Relaxed structures: Pd5AuBi4

Hydrostatic pressure was applied to Pd5AuBi4. The atoms and the lattice relaxed at each pressure.

Pd5AuBi4 (Immm), unstable to distortion according to a learned potential, relaxed in BEEF-vdW (VASP):
{"group": "Immm", "cell": {"a": 3.934, "b": 9.087, "c": 12.598}, "sites": [["Au", "2d", 0, 0.5, 0], ["Bi", "4h", 0, 0.2585, 0.5], ["Bi", "4j", 0, 0.5, 0.2457], ["Pd", "2a", 0, 0, 0], ["Pd", "8l", 0, 0.1996, 0.1721]]}

Pd5AuBi4 (Immm), at 2 GPa, relaxed in r2SCAN (VASP):
{"group": "Immm", "cell": {"a": 3.864, "b": 8.716, "c": 12.429}, "sites": [["Au", "2d", 0, 0.5, 0], ["Bi", "4h", 0, 0.2581, 0.5], ["Bi", "4j", 0, 0.5, 0.2411], ["Pd", "2a", 0, 0, 0], ["Pd", "8l", 0, 0.1963, 0.1718]]}

Pd5AuBi4 (Immm), at 2 GPa, relaxed in PBEsol (GPAW):
{"group": "Immm", "cell": {"a": 3.848, "b": 8.688, "c": 12.174}, "sites": [["Au", "2d", 0, 0.5, 0], ["Bi", "4h", 0, 0.257, 0.5], ["Bi", "4j", 0, 0.5, 0.2447], ["Pd", "2a", 0, 0, 0], ["Pd", "8l", 0, 0.1992, 0.1719]]}

Pd5AuBi4 (Immm), at 2 GPa, relaxed in BEEF-vdW (VASP):
{"group": "Immm", "cell": {"a": 3.899, "b": 9.057, "c": 12.454}, "sites": [["Au", "2d", 0, 0.5, 0], ["Bi", "4h", 0, 0.2571, 0.5], ["Bi", "4j", 0, 0.5, 0.246], ["Pd", "2a", 0, 0, 0], ["Pd", "8l", 0, 0.2003, 0.1721]]}

Pd5AuBi4 (Immm), at 4 GPa, relaxed in r2SCAN (VASP):
{"group": "Immm", "cell": {"a": 3.835, "b": 8.703, "c": 12.328}, "sites": [["Au", "2d", 0, 0.5, 0], ["Bi", "4h", 0, 0.2574, 0.5], ["Bi", "4j", 0, 0.5, 0.2412], ["Pd", "2a", 0, 0, 0], ["Pd", "8l", 0, 0.197, 0.1718]]}

Pd5AuBi4 (Immm), at 4 GPa, relaxed in PBEsol (GPAW):
{"group": "Immm", "cell": {"a": 3.821, "b": 8.679, "c": 12.075}, "sites": [["Au", "2d", 0, 0.5, 0], ["Bi", "4h", 0, 0.2562, 0.5], ["Bi", "4j", 0, 0.5, 0.245], ["Pd", "2a", 0, 0, 0], ["Pd", "8l", 0, 0.1999, 0.1719]]}

Pd5AuBi4 (Immm), at 4 GPa, relaxed in BEEF-vdW (VASP):
{"group": "Immm", "cell": {"a": 3.869, "b": 9.028, "c": 12.33}, "sites": [["Au", "2d", 0, 0.5, 0], ["Bi", "4h", 0, 0.256, 0.5], ["Bi", "4j", 0, 0.5, 0.2461], ["Pd", "2a", 0, 0, 0], ["Pd", "8l", 0, 0.2009, 0.1721]]}

Pd5AuBi4 (Immm), at 6 GPa, relaxed in r2SCAN (VASP):
{"group": "Immm", "cell": {"a": 3.808, "b": 8.691, "c": 12.236}, "sites": [["Au", "2d", 0, 0.5, 0], ["Bi", "4h", 0, 0.2567, 0.5], ["Bi", "4j", 0, 0.5, 0.2413], ["Pd", "2a", 0, 0, 0], ["Pd", "8l", 0, 0.1976, 0.1718]]}

Pd5AuBi4 (Immm), at 6 GPa, relaxed in PBEsol (GPAW):
{"group": "Immm", "cell": {"a": 3.798, "b": 8.668, "c": 11.985}, "sites": [["Au", "2d", 0, 0.5, 0], ["Bi", "4h", 0, 0.2554, 0.5], ["Bi", "4j", 0, 0.5, 0.2454], ["Pd", "2a", 0, 0, 0], ["Pd", "8l", 0, 0.2006, 0.1719]]}

Pd5AuBi4 (Immm), at 6 GPa, relaxed in BEEF-vdW (VASP):
{"group": "Immm", "cell": {"a": 3.845, "b": 8.996, "c": 12.216}, "sites": [["Au", "2d", 0, 0.5, 0], ["Bi", "4h", 0, 0.255, 0.5], ["Bi", "4j", 0, 0.5, 0.2465], ["Pd", "2a", 0, 0, 0], ["Pd", "8l", 0, 0.2015, 0.1721]]}

Pd5AuBi4 (Immm), at 8 GPa, relaxed in r2SCAN (VASP):
{"group": "Immm", "cell": {"a": 3.784, "b": 8.68, "c": 12.152}, "sites": [["Au", "2d", 0, 0.5, 0], ["Bi", "4h", 0, 0.256, 0.5], ["Bi", "4j", 0, 0.5, 0.2415], ["Pd", "2a", 0, 0, 0], ["Pd", "8l", 0, 0.1982, 0.1718]]}

Pd5AuBi4 (Immm), at 8 GPa, relaxed in PBEsol (GPAW):
{"group": "Immm", "cell": {"a": 3.776, "b": 8.656, "c": 11.904}, "sites": [["Au", "2d", 0, 0.5, 0], ["Bi", "4h", 0, 0.2546, 0.5], ["Bi", "4j", 0, 0.5, 0.2457], ["Pd", "2a", 0, 0, 0], ["Pd", "8l", 0, 0.2011, 0.1718]]}

Pd5AuBi4 (Immm), at 8 GPa, relaxed in BEEF-vdW (VASP):
{"group": "Immm", "cell": {"a": 3.826, "b": 8.966, "c": 12.106}, "sites": [["Au", "2d", 0, 0.5, 0], ["Bi", "4h", 0, 0.254, 0.5], ["Bi", "4j", 0, 0.5, 0.2471], ["Pd", "2a", 0, 0, 0], ["Pd", "8l", 0, 0.2021, 0.1721]]}
